Relaxed structures: PdNi3Si4

In PdNi3Si4, one Ni atom in 12 (site 3 of 3) was replaced by Fe or Cu. All runs used one cell of 32 atoms, in which the atoms and the lattice relaxed.

PdNi3Si4 (Pm), relaxed in PBEsol:
{"group": "Pm", "cell": {"a": 5.22, "b": 3.38, "c": 5.674, "beta": 90.29}, "sites": [["Ni", "1a", 0.5065, 0, 0.3158], ["Ni", "1b", 0.4872, 0.5, 0.6887], ["Ni", "1b", 0.9941, 0.5, 0.8056], ["Pd", "1a", 0.0068, 0, 0.1854], ["Si", "1a", 0.1858, 0, 0.5942], ["Si", "1a", 0.6733, 0, 0.9037], ["Si", "1b", 0.3373, 0.5, 0.0757], ["Si", "1b", 0.809, 0.5, 0.4309]]}

Fe substituting for Ni (site 3 of 3) in PdNi3Si4 (Pm), 1 in 12, relaxed in PBEsol:
32
Lattice="-5.2452 0 5.7464 5.2709 0 5.7703 -5.2581 6.6045 -0.012" pbc="T T T"
Ni -2.675 1.651 1.784
Ni -2.695 4.967 1.775
Si -4.294 3.279 2.34
Si 0.981 0 2.378
Si -6.282 4.946 3.23
Si -1.024 4.96 3.242
Si -0.996 1.651 3.266
Ni -2.606 0.015 3.933
Ni -2.606 3.287 3.933
Ni 2.675 0.052 3.964
Pd -5.217 3.324 4.673
Pd 0.04 3.342 4.668
Pd -5.218 6.565 4.656
Si -3.503 1.651 5.336
Si -8.715 4.956 5.318
Si -3.457 4.951 5.329
Si 1.72 1.651 5.393
Si -1.655 0.032 6.303
Si -6.945 3.307 6.275
Si -1.655 3.27 6.303
Si -1.687 6.6 6.287
Ni -5.273 1.651 6.867
Fe -0.017 1.651 6.889
Ni -5.263 4.949 6.869
Ni -0.005 4.958 6.881
Ni -2.685 1.651 7.546
Ni -2.682 4.94 7.533
Si 0.977 0.023 8.11
Si -4.265 3.302 8.125
Si -0.932 1.651 8.968
Ni -2.57 3.25 9.711
Pd -5.204 6.583 10.432

Cu substituting for Ni (site 3 of 3) in PdNi3Si4 (Pm), 1 in 12, relaxed in PBEsol:
32
Lattice="-5.2049 0 5.645 5.2366 0 5.6742 -5.2207 6.8193 -0.0146" pbc="T T T"
Ni -2.689 1.705 1.745
Ni -2.668 5.111 1.763
Si -4.222 3.441 2.309
Si -4.24 6.818 2.267
Si -0.994 1.705 3.212
Si -6.199 5.119 3.215
Si -0.978 5.11 3.229
Ni -2.555 3.415 3.873
Ni -7.776 6.814 3.859
Ni -2.566 6.795 3.855
Pd 0.05 0.022 4.611
Pd -5.17 3.411 4.607
Pd 0.05 3.388 4.611
Si -3.44 1.705 5.214
Si 1.832 1.705 5.181
Si -8.677 5.103 5.205
Si -3.457 5.126 5.219
Si -6.911 3.411 6.2
Si -1.73 3.445 6.178
Si -6.951 6.783 6.164
Si -1.69 6.818 6.215
Ni -5.23 1.705 6.745
Cu -0.023 1.705 6.735
Ni -5.234 5.129 6.747
Ni -0.014 5.1 6.761
Ni -2.639 1.705 7.399
Ni -2.652 5.118 7.422
Si -4.224 3.411 7.926
Si -4.207 6.787 7.968
Si -1.013 1.705 8.938
Ni -2.55 3.434 9.515
Pd -5.155 6.817 10.267
